Crystal record: GeMoP2F4 (Amm2)

GeMoP2F4 was modelled from GeMoN2F4 (Cm; itself made from PNF2 by substitution) by replacing N by P.

PBE+D3(BJ): plane-wave DFT (GPAW), gave the structure
PET-MAD-S 1.6+D3(BJ): machine-learned potential, relaxed for itself

Computing times, on virtual CPUs of a shared server
Method | k-points | One run
PBE+D3(BJ) (GPAW) | 6×6×5 | 4.4 min on 2 CPUs
PET-MAD-S 1.6+D3(BJ) | n/a | under 1 s on 1 CPU
One run is the wall time to compute the 8-atom cell from scratch, at fixed geometry with those k-points, plus any analysis of its bands, orbitals and charges, which differs between methods.

The cell's proportions changed by 38% as it relaxed. A machine-learned potential finds that this structure, once disturbed, distorts and gains at least 307 meV per atom. Relaxed with PBE+D3(BJ) (VASP) in place of PBE+D3(BJ) (GPAW), this cell has proportions that differ by 6%, so its geometry is uncertain. The formation energy's elemental references include orthorhombic P.

data_GeMoP2F4
_symmetry_space_group_name_H-M 'Amm2'
_symmetry_Int_Tables_number 38
_cell_length_a 5.407
_cell_length_b 8.729
_cell_length_c 6.683
_cell_angle_alpha 90
_cell_angle_beta 90
_cell_angle_gamma 90
loop_
_atom_site_label
_atom_site_fract_x
_atom_site_fract_y
_atom_site_fract_z
P1 0.2942 0 0.9572
F1 0.5 0.1513 0.4454
F2 0 0.3115 0.0984
Ge1 0.5 0 0.267
Mo1 0 0 0.7309

Property | Method and value
Band gap (eV) | PBE+D3(BJ) gives 1.09
Formation energy (eV/atom) | PBE+D3(BJ) gives −1.187, PET-MAD-S 1.6+D3(BJ) gives −1.219
Volume per atom (Å³) | PBE+D3(BJ) gives 19.71, PET-MAD-S 1.6+D3(BJ) gives 20.75
Harmonic-mean electron mass (m_e) | PBE+D3(BJ) gives 1.711

In PBE+D3(BJ) the valence edge is mainly P p, F p and Mo d; the conduction edge is mainly Mo d. In VASP, PBE+D3(BJ) gives a volume per atom of 20.94 Å³. Local-orbital rev-vdW-DF2 in the program CP2K has no result, as it failed a test of convergence.

At 0 K, PET-MAD-S 1.6+D3(BJ) finds it unstable, with imaginary vibration at the zone centre (down to 88i cm⁻¹).